Computed properties of Sn4Zn4Se7Te (P3m1)

Sn4Zn4Se7Te was derived from Cd4Zn4Se7Te (P3m1; itself made from CdSe by substitution) by replacing Cd by Hg, then replacing Hg by Sn.

We optimised the atoms and lattice with plane-wave r2SCAN in VASP, keeping the symmetry. For comparison we relaxed it with PBEsol (GPAW) and the machine-learned potential PET-OMat-S.

Computing times, on virtual CPUs of a shared AMD EPYC server
Method | k-points | One run
r2SCAN (VASP) | 9×9×1 | not given
r2SCAN (GPAW) | 9×9×1 | 31 min on 8 CPUs
PBEsol (GPAW) | 9×9×1 | 4.2 min on 8 CPUs
MS-PBEl (VASP) | 9×9×1 | not given
PET-OMat-S | n/a | under 1 s on 1 CPU
One run is the wall time to compute the 16-atom cell from scratch, at fixed geometry with those k-points, plus any analysis of its bands, orbitals and charges, which differs between methods.

An atom moved by 1.0 Å as the cell relaxed, so its bonds may not be those that it was built with. The cell's proportions changed by 25% as it relaxed. A machine-learned potential finds that this structure, once disturbed, distorts and gains at least 51 meV per atom. The density of states is a broadened average over interpolated bands, and can be 20% or more from the value at the Fermi level itself.

data_Sn4Zn4Se7Te
_symmetry_space_group_name_H-M 'P3m1'
_symmetry_Int_Tables_number 156
_cell_length_a 4.018
_cell_length_b 4.018
_cell_length_c 34.708
_cell_angle_alpha 90
_cell_angle_beta 90
_cell_angle_gamma 120
loop_
_atom_site_label
_atom_site_fract_x
_atom_site_fract_y
_atom_site_fract_z
Zn1 0.3333 0.6667 0.0874
Zn2 0.3333 0.6667 0.6555
Zn3 0.3333 0.6667 0.8985
Zn4 0 0 0.9929
Se1 0.3333 0.6667 0.1624
Se2 0 0 0.0678
Se3 0 0 0.317
Se4 0.3333 0.6667 0.7322
Se5 0 0 0.6376
Se6 0.3333 0.6667 0.9731
Se7 0 0 0.8776
Sn1 0 0 0.2065
Sn2 0.3333 0.6667 0.3604
Sn3 0 0 0.5285
Sn4 0 0 0.7761
Te1 0.3333 0.6667 0.4781

At 0 K, PET-OMat-S finds a vibration that is very soft or unstable.

Method | Formation energy (eV/atom) | Volume per atom (Å³) | Density of states within 0.4 eV of E_F (states/eV per atom)
r2SCAN | −0.489 | 30.32 | 0.24
PBEsol | −0.380 | 28.59 | 0.22
PET-OMat-S | −0.446 | 31.02 | n/a

It has no band gap in r2SCAN.